Relaxed structures: In4P3As

In In4P3As, every As atom was replaced by N or Sb. Each began in the structure of In4P3As, and the atoms and the lattice relaxed within its symmetry.

In4P3As (R3m), relaxed in r2SCAN:
{"group": "R3m", "cell": {"a": 4.211, "c": 41.286}, "sites": [["As", "3a", 0, 0, 0.1878], ["In", "3a", 0, 0, 0.0006], ["In", "3a", 0, 0, 0.2517], ["In", "3a", 0, 0, 0.4983], ["In", "3a", 0, 0, 0.7495], ["P", "3a", 0, 0, 0.4363], ["P", "3a", 0, 0, 0.6874], ["P", "3a", 0, 0, 0.9385]]}

In4P3N (R3m), relaxed in r2SCAN:
{"group": "R3m", "cell": {"a": 4.022, "c": 39.556}, "sites": [["In", "3a", 0, 0, 0.0027], ["In", "3a", 0, 0, 0.2478], ["In", "3a", 0, 0, 0.4929], ["In", "3a", 0, 0, 0.7577], ["N", "3a", 0, 0, 0.8125], ["P", "3a", 0, 0, 0.0669], ["P", "3a", 0, 0, 0.3121], ["P", "3a", 0, 0, 0.5574]]}

In4P3N (R3m), relaxed in PBEsol:
{"group": "R3m", "cell": {"a": 4.001, "c": 39.443}, "sites": [["In", "3a", 0, 0, 0.2422], ["In", "3a", 0, 0, 0.5072], ["In", "3a", 0, 0, 0.7521], ["In", "3a", 0, 0, 0.9972], ["N", "3a", 0, 0, 0.1873], ["P", "3a", 0, 0, 0.4426], ["P", "3a", 0, 0, 0.688], ["P", "3a", 0, 0, 0.9332]]}

In4P3Sb (R3m), relaxed in r2SCAN:
{"group": "R3m", "cell": {"a": 4.286, "c": 42.188}, "sites": [["In", "3a", 0, 0, 0.2518], ["In", "3a", 0, 0, 0.5058], ["In", "3a", 0, 0, 0.7447], ["In", "3a", 0, 0, 0.9982], ["P", "3a", 0, 0, 0.059], ["P", "3a", 0, 0, 0.3126], ["P", "3a", 0, 0, 0.5662], ["Sb", "3a", 0, 0, 0.8116]]}

In4P3Sb (R3m), held on the lattice of In4P3As, relaxed in r2SCAN:
{"group": "R3m", "cell": {"a": 4.212, "c": 41.277}, "sites": [["In", "3a", 0, 0, 0.2517], ["In", "3a", 0, 0, 0.506], ["In", "3a", 0, 0, 0.7445], ["In", "3a", 0, 0, 0.9981], ["P", "3a", 0, 0, 0.0591], ["P", "3a", 0, 0, 0.3128], ["P", "3a", 0, 0, 0.5665], ["Sb", "3a", 0, 0, 0.8113]]}

In4P3Sb (R3m), held on the lattice of In4P3As, relaxed in PBEsol:
{"group": "R3m", "cell": {"a": 4.193, "c": 41.086}, "sites": [["In", "3a", 0, 0, 0.2518], ["In", "3a", 0, 0, 0.5061], ["In", "3a", 0, 0, 0.7443], ["In", "3a", 0, 0, 0.998], ["P", "3a", 0, 0, 0.0591], ["P", "3a", 0, 0, 0.3129], ["P", "3a", 0, 0, 0.5666], ["Sb", "3a", 0, 0, 0.8112]]}
